Relaxed structures: Cu2ZnSnO4

Biaxial strain was applied to Cu2ZnSnO4 in the (0001) plane. Positive strain is tensile. Indices refer to the conventional cell of the ordered crystal (P-3m1). The atoms and the rest of the lattice relaxed, so that the only stress is the imposed one.

Cu2ZnSnO4 (P-3m1), +0.75% biaxial strain in the (0001) plane, spin-polarized, relaxed in PBEsol (VASP):
{"group": "P-3m1", "cell": {"a": 3.271, "c": 11.384}, "sites": [["Cu", "2d", "1/3", "2/3", 0.2398], ["O", "2d", "1/3", "2/3", 0.0852], ["O", "2d", "1/3", "2/3", 0.4042], ["Sn", "1b", 0, 0, 0.5], ["Zn", "1a", 0, 0, 0]]}

Cu2ZnSnO4 (P-3m1), +1.5% biaxial strain in the (0001) plane, spin-polarized, relaxed in PBEsol (VASP):
{"group": "P-3m1", "cell": {"a": 3.296, "c": 11.325}, "sites": [["Cu", "2d", "1/3", "2/3", 0.24], ["O", "2d", "1/3", "2/3", 0.0847], ["O", "2d", "1/3", "2/3", 0.405], ["Sn", "1b", 0, 0, 0.5], ["Zn", "1a", 0, 0, 0]]}

Cu2ZnSnO4 (P-3m1), +2.25% biaxial strain in the (0001) plane, spin-polarized, relaxed in PBEsol (VASP):
{"group": "P-3m1", "cell": {"a": 3.32, "c": 11.268}, "sites": [["Cu", "2d", "1/3", "2/3", 0.2402], ["O", "2d", "1/3", "2/3", 0.0842], ["O", "2d", "1/3", "2/3", 0.4058], ["Sn", "1b", 0, 0, 0.5], ["Zn", "1a", 0, 0, 0]]}

Cu2ZnSnO4 (P-3m1), +2.25% biaxial strain in the (0001) plane, other dimensions held, spin-polarized, relaxed in PBEsol (VASP):
{"group": "P-3m1", "cell": {"a": 3.32, "c": 11.443}, "sites": [["Cu", "2d", "1/3", "2/3", 0.2401], ["O", "2d", "1/3", "2/3", 0.0855], ["O", "2d", "1/3", "2/3", 0.4048], ["Sn", "1b", 0, 0, 0.5], ["Zn", "1a", 0, 0, 0]]}
